Computed properties of MgNdCo2P2 (P-3m1)

This crystal was derived from MgLaNi2P2 (P-3m1) by replacing Ni by Co, then replacing La by Nd.

We optimised the atoms and lattice with plane-wave PBEsol in our DFT code, keeping the symmetry. We then ran the hybrid HSE06 (VASP) on the result. For comparison we relaxed it with the machine-learned potential SevenNet-l3i5.

Computing times, on virtual CPUs of a shared AMD EPYC server
Method | k-points | One run
PBEsol (our DFT code) | 11×11×6 | 61 s on 2 CPUs
HSE06 (VASP) | 10×10×6 | not given
SevenNet-l3i5 | n/a | under 1 s on 1 CPU
PBEsol+DMFT (w2dynamics) | 14×14×8 | not given
One run is the wall time to compute the 6-atom cell from scratch, at fixed geometry with those k-points, plus any analysis of its bands, orbitals and charges, which differs between methods. HSE06 (VASP) takes its exact exchange from every second k-point along each axis. DMFT's k-points and times are for primitive cells, which can have fewer atoms, and one run covers its bands and all the iterations of its loop.

The formation energy's elemental references include orthorhombic P. PBEsol: Without U the 4f levels lie too near the Fermi level. HSE06: An open 4f shell can settle in one of several states. HSE06 tends to make a metal's bands too wide and its moments too large, so a GGA is often nearer to measurement. The density of states is a broadened average over interpolated bands, and can be 20% or more from the value at the Fermi level itself. The spins were started parallel, and another order may lie lower.

The crystal is trigonal (P-3m1). Its primitive cell in extended XYZ format, in Å:
6
Lattice="0 -3.4103 1.9689 0 3.4103 1.9689 -6.5436 0 0" pbc="T T T"
Mg -3.272 0 0
P -4.702 1.137 1.969
P -1.842 -1.137 1.969
Co -2.415 1.137 1.969
Co -4.129 -1.137 1.969
Nd 0 0 0

At 0 K, SevenNet-l3i5 finds no imaginary vibration in a supercell of 48 atoms.

Property | PBEsol | HSE06 | SevenNet-l3i5
Formation energy (eV/atom) | −0.834 | n/a | −0.816
Spin moment per atom (μB) | 0.56 | 0.56 | n/a
Volume per atom (Å³) | 14.65 | n/a | 15.27
Bulk modulus (GPa) | n/a | n/a | 118
Density of states at E_F (states/eV per atom) | 1.08 | 0.34 | n/a

It has no band gap in PBEsol, and the states at the Fermi level are mainly Nd f and Co d. It has none in HSE06 either. All-electron PBEsol in the program FLEUR has no result, as it didn't converge within the allowed steps. r2SCAN in our DFT code has no result, as it didn't converge within the allowed steps. Dynamical mean-field theory (PBEsol+DMFT in w2dynamics; U = 7.3 eV and J = 0.88 eV on Co d; a static U of 2 eV on P p; no 4f states) describes the paramagnet at 600 K. Such results depend on U and J, and some true Mott insulators stay metals. The paramagnet is a Fermi liquid. It has a mass enhancement of 1.3 and no large unscreened d moment.